Monoclinic SrNb2Se6 from first principles

SrNb2Se6 was modelled from SrNb2O6 (C2/m) by replacing O by Se.

Method
We optimised the atoms and lattice with plane-wave r2SCAN in our DFT code, keeping the symmetry. We then ran the hybrid HSE06 (VASP) on the result. For comparison we relaxed it with PBEsol (our DFT code) and the machine-learned potential SevenNet-0.

Computing times, on virtual CPUs of a shared Intel Xeon server
Method | k-points | One run
r2SCAN (our DFT code) | 6×6×3 | 2.2 min on 2 CPUs
PBEsol (our DFT code) | 6×6×3 | 2.2 min on 1 CPU
MS0 (VASP) | 6×6×3 | not given
r2SCAN (our DFT code, second run) | 6×6×3 | 2 min on 4 CPUs
HSEsol (VASP) | 3×3×2 | not given
HSE06 (VASP) | 3×3×2 | not given
SevenNet-0 | n/a | under 1 s on 1 CPU
One run is the wall time to compute the 9-atom cell from scratch, at fixed geometry with those k-points, plus any analysis of its bands, orbitals and charges, which differs between methods.

A machine-learned potential finds that this structure, once disturbed, distorts and gains at least 25 meV per atom.

Properties
Property | r2SCAN | HSE06 | PBEsol | SevenNet-0
Band gap (eV) | 0.76 | 1.15 | 0.39 | n/a
Formation energy (eV/atom) | −1.040 | n/a | −0.825 | −0.904
Volume per atom (Å³) | 29.55 | n/a | 28.39 | 30.10
Bulk modulus (GPa) | n/a | n/a | 31 | 38
Harmonic-mean hole mass (m_e) | 0.45 | n/a | 0.29 | n/a
Shear modulus (GPa) | n/a | n/a | 11 | 11

In r2SCAN the valence edge is mainly Se p; the conduction edge is mainly Nb d and Se p.

Stability
At 0 K, r2SCAN finds no imaginary vibration at the zone centre, though SevenNet-0 finds a vibration that is very soft or unstable.

Structure
The crystal is monoclinic (C2/m). Its primitive cell in POSCAR format:
SrNb2Se6
1.0
6.2642 -2.445 0.0292
6.2642 2.445 0.0292
-3.9121 0 8.6651
Se Sr Nb
6 1 2
Direct
0.0068 0.0068 0.6805
0.9932 0.9932 0.3195
0.3101 0.3101 0.4547
0.6899 0.6899 0.5453
0.3279 0.3279 0.8841
0.6721 0.6721 0.1159
0 0 0
0.179 0.179 0.6277
0.821 0.821 0.3723

Sr has 6 Se at 3.07 to 3.15 Å; Nb has 6 Se at 2.39 to 2.91 Å.